Cd3ZnSe3Te (P3m1)

The starting structure is that of CdSe (P6_3mc), with 1/4 of the Se replaced by Te and 1/4 of the Cd replaced by Zn in one ordered arrangement.

Structure relaxed by PBEsol in the program VASP. Also run on that structure: the hybrid HSE06 (VASP). Relaxed separately: the machine-learned potential PET-OMAD-S and r2SCAN (VASP).

Computing times, on virtual CPUs of a shared server
Method | k-points | Work | Runs | Total CPU time
PBEsol (VASP) | 6×6×2 | 6 cells of 8 atoms, relaxed, some with phonons, elastic constants and permittivity | 239 | 9.1 h
r2SCAN (VASP) | 6×6×2 | 6 cells of 8 atoms, relaxed, some with phonons | 144 | 23 h
HSE06 (VASP) | 4×4×1 | 6 cells of 8 atoms, fixed geometry | 7 | 52 min
PET-OMAD-S | n/a | 6 cells of 8 atoms, relaxed, some with phonons and elastic constants | 321 | 1.8 min
This crystal was computed as one of a series. A total includes any relaxation, mostly from another method's geometry, and further runs for band edges, spin states, other properties or references, whose cells and meshes can differ.

Spin-orbit coupling is left out of the properties listed below, though the crystal holds Te.

The crystal is trigonal (P3m1). Its primitive cell in extended XYZ format, in Å:
8
Lattice="2.15 -3.7239 0 -4.3 0 0 0 0 -14.0764" pbc="T T T"
Zn 0 -2.483 -6.9
Se 0 -2.483 -11.481
Se 0 0 -0.928
Se 0 -2.483 -4.452
Cd 0 0 -10.583
Cd 0 0 -3.565
Cd 0 -2.483 -0.041
Te 0 0 -7.774

Zn has 1 Se at 2.45 and 3 Te at 2.63 Å.

Property | Method and value
Band gap (eV) | PBEsol gives 0.48, HSE06 gives 1.52, r2SCAN gives 1.00
Formation energy (eV/atom) | PBEsol gives −0.521, PET-OMAD-S gives −0.528
Volume per atom (Å³) | PBEsol gives 28.17, PET-OMAD-S gives 28.11, r2SCAN gives 28.84
Bulk modulus (GPa) | PBEsol gives 52, PET-OMAD-S gives 50
Harmonic-mean electron mass (m_e) | PBEsol gives 0.060
Harmonic-mean hole mass (m_e) | PBEsol gives 0.18
Shear modulus (GPa) | PBEsol gives 17, PET-OMAD-S gives 16
Debye temperature from elasticity (K) | PBEsol gives 189, PET-OMAD-S gives 184

In PBEsol the gap is direct; the valence edge is mainly Te p and Se p; the conduction edge is mainly Cd s and Se s. The force field Stillinger-Weber disagrees on the Debye temperature from elasticity, giving 246 K.

At 0 K, PBEsol finds no imaginary vibration at the zone centre.